Computed properties of MgCuSe2 (Cm)

MgCuSe2 was derived from MgBeSe2 (Cm) by replacing Be by Cu.

Method
Our DFT code relaxed the cell in r2SCAN, with our DFT code's soft PAW datasets, plane waves to 500 eV, Gaussian smearing of 0.1 eV. A copy was also relaxed with the hybrid HSE06 (our DFT code), PBEsol (our DFT code) and the machine-learned potential PET-OMat-S.

Computing times, on virtual CPUs of a shared AMD EPYC server
Method | k-points | One run
r2SCAN (our DFT code) | 10×10×6 | 2.9 min on 2 CPUs
PBEsol (our DFT code) | 10×10×6 | 3.8 min on 1 CPU
LAK (VASP) | 10×10×6 | not given
HSE06 (our DFT code) | 10×10×6 | 2 min on 16 CPUs
PET-OMat-S | n/a | under 1 s on 1 CPU
PBEsol+DMFT (w2dynamics) | 10×6×10 | not given
One run is the wall time to compute the 8-atom cell from scratch, at fixed geometry with those k-points, plus any analysis of its bands, orbitals and charges, which differs between methods. DMFT's k-points and times are for primitive cells, which can have fewer atoms, and one run covers its bands and all the iterations of its loop.

HSE06 tends to make a metal's bands too wide and its moments too large, so a GGA is often nearer to measurement. The density of states is a broadened average over interpolated bands, and can be 20% or more from the value at the Fermi level itself.

Structure
data_MgCuSe2
_symmetry_space_group_name_H-M 'Cm'
_symmetry_Int_Tables_number 8
_cell_length_a 13.441
_cell_length_b 4.061
_cell_length_c 6.982
_cell_angle_alpha 90
_cell_angle_beta 103.19
_cell_angle_gamma 90
loop_
_atom_site_label
_atom_site_fract_x
_atom_site_fract_y
_atom_site_fract_z
Cu1 0.5112 0 0.5185
Cu2 0.2528 0 0.7625
Mg1 0.9992 0 0.9984
Mg2 0.7586 0 0.2761
Se1 0.8023 0 0.9346
Se2 0.5641 0 0.2096
Se3 0.3314 0 0.4841
Se4 0.0723 0 0.6833

Properties
Property | r2SCAN | HSE06 | PBEsol | PET-OMat-S
Formation energy (eV/atom) | −0.736 | −0.663 | −0.575 | −0.608
Volume per atom (Å³) | 23.19 | 23.27 | 22.79 | 23.78
Bulk modulus (GPa) | n/a | n/a | n/a | 53
Density of states at E_F (states/eV per atom) | 0.59 | 0.37 | 0.59 | n/a
Highest phonon at Γ (cm⁻¹) | 288 | n/a | 283 | 275

It has no band gap in r2SCAN, and the states at the Fermi level are mainly Se p and Cu d. It has none in HSE06 either. Dynamical mean-field theory (PBEsol+DMFT in w2dynamics; U = 9.4 eV and J = 0.98 eV on Cu d; a static U of 3 eV on Se p) describes the paramagnet at 600 K. Such results depend on U and J, and some true Mott insulators stay metals. The paramagnet is a Fermi liquid. It has a mass enhancement of 1.0 and no large unscreened d moment.

Stability
At 0 K, r2SCAN finds no imaginary vibration at the zone centre.